Relaxed structures: ScGa2AlO6

Biaxial strain was applied to ScGa2AlO6 in the (0001) plane. Positive strain is tensile. The atoms and the rest of the lattice relaxed, so that the only stress is the imposed one.

ScGa2AlO6 (R3), -1% biaxial strain in the (0001) plane, relaxed in PBEsol (Quantum ESPRESSO):
{"group": "R3", "cell": {"a": 4.989, "c": 13.52}, "sites": [["Al", "3a", 0, 0, 0.3515], ["Ga", "3a", 0, 0, 0.1432], ["Ga", "3a", 0, 0, 0.8527], ["O", "9b", 0.0273, 0.6837, 0.4184], ["O", "9b", 0.0551, 0.3638, 0.9189], ["Sc", "3a", 0, 0, 0.6407]]}

ScGa2AlO6 (R3), -2% biaxial strain in the (0001) plane, relaxed in PBEsol (Quantum ESPRESSO):
{"group": "R3", "cell": {"a": 4.939, "c": 13.626}, "sites": [["Al", "3a", 0, 0, 0.6489], ["Ga", "3a", 0, 0, 0.1483], ["Ga", "3a", 0, 0, 0.8561], ["O", "9b", 0.0098, 0.6496, 0.9149], ["O", "9b", 0.025, 0.3036, 0.7478], ["Sc", "3a", 0, 0, 0.3585]]}

ScGa2AlO6 (R3), -3% biaxial strain in the (0001) plane, relaxed in PBEsol (Quantum ESPRESSO):
{"group": "R3", "cell": {"a": 4.889, "c": 13.739}, "sites": [["Al", "3a", 0, 0, 0.3508], ["Ga", "3a", 0, 0, 0.1447], ["Ga", "3a", 0, 0, 0.8507], ["O", "9b", 0.0263, 0.6838, 0.4184], ["O", "9b", 0.0541, 0.3623, 0.9188], ["Sc", "3a", 0, 0, 0.6423]]}

ScGa2AlO6 (R3), -3% biaxial strain in the (0001) plane, other dimensions held, relaxed in PBEsol (Quantum ESPRESSO):
{"group": "R3", "cell": {"a": 4.889, "c": 13.415}, "sites": [["Al", "3a", 0, 0, 0.3511], ["Ga", "3a", 0, 0, 0.1433], ["Ga", "3a", 0, 0, 0.8512], ["O", "9b", 0.0275, 0.6849, 0.4187], ["O", "9b", 0.0561, 0.3624, 0.9193], ["Sc", "3a", 0, 0, 0.6402]]}
